Relaxed structures: BiTeS

Films of BiTeS with (010) faces were cut to different thicknesses. Each has the bulk's composition, and bare surfaces. Indices refer to the conventional cell of the ordered crystal (C2/m). The in-plane lattice was held at the bulk's, and all atoms relaxed.

BiTeS (C2/m), relaxed in PBEsol (GPAW):
{"group": "C2/m", "cell": {"a": 14.778, "b": 4.262, "c": 5.627, "beta": 93.13}, "sites": [["Bi", "4i", 0.1765, 0, 0.2549], ["S", "4i", 0.1935, 0, 0.7341], ["Te", "4i", 0.0222, 0.5, 0.2535]]}

The (010) surface of BiTeS (C2/m), 4.3 Å film, relaxed in PBEsol (GPAW):
12
Lattice="5.6292 0.0034 0 -0.831 14.7536 0 0 0 15.131" pbc="T T F"
Te 1.301 0.453 5.998
Te 3.497 14.304 5.998
S 1.235 4.589 6.812
S 3.563 10.168 6.812
Bi 4.017 4.943 7.01
Bi 0.781 9.814 7.01
Bi 1.197 2.437 8.121
Bi 3.601 12.32 8.121
S 3.978 2.792 8.319
S 0.82 11.966 8.319
Te 3.913 6.928 9.133
Te 0.886 7.829 9.133

The (010) surface of BiTeS (C2/m), 6.4 Å film, relaxed in PBEsol (GPAW):
18
Lattice="5.6292 0.0034 0 -0.831 14.7536 0 0 0 17.262" pbc="T T F"
Te 1.469 0.507 6.343
Te 3.329 14.251 6.343
Bi 3.302 4.674 6.697
Bi 1.496 10.083 6.697
S 0.841 4.619 6.78
S 3.957 10.138 6.78
Bi 0.839 2.381 8.631
S 3.506 2.865 8.631
Te 3.766 6.975 8.631
Te 1.032 7.782 8.631
S 1.292 11.892 8.631
Bi 3.959 12.376 8.631
S 0.841 4.619 10.482
S 3.957 10.138 10.482
Bi 3.302 4.674 10.565
Bi 1.496 10.083 10.565
Te 1.469 0.507 10.919
Te 3.329 14.251 10.919

The (010) surface of BiTeS (C2/m), 8.5 Å film, relaxed in PBEsol (GPAW):
24
Lattice="5.6292 0.0034 0 -0.831 14.7536 0 0 0 19.393" pbc="T T F"
Te 1.397 0.472 6.188
Te 3.401 14.285 6.188
S 1.191 4.611 6.715
S 3.608 10.146 6.715
Bi 3.79 4.877 6.883
Bi 1.009 9.88 6.883
Bi 1.205 2.536 8.371
Bi 3.594 12.221 8.371
S 3.946 2.946 8.582
S 0.852 11.811 8.582
Te 3.789 7.145 8.761
Te 1.009 7.612 8.761
Te 1.424 0.235 10.632
Te 3.374 14.522 10.632
S 1.268 4.434 10.811
S 3.53 10.323 10.811
Bi 4.009 4.844 11.022
Bi 0.789 9.913 11.022
Bi 1.424 2.503 12.51
Bi 3.374 12.254 12.51
S 4.023 2.77 12.679
S 0.775 11.987 12.679
Te 3.816 6.908 13.205
Te 0.982 7.849 13.205
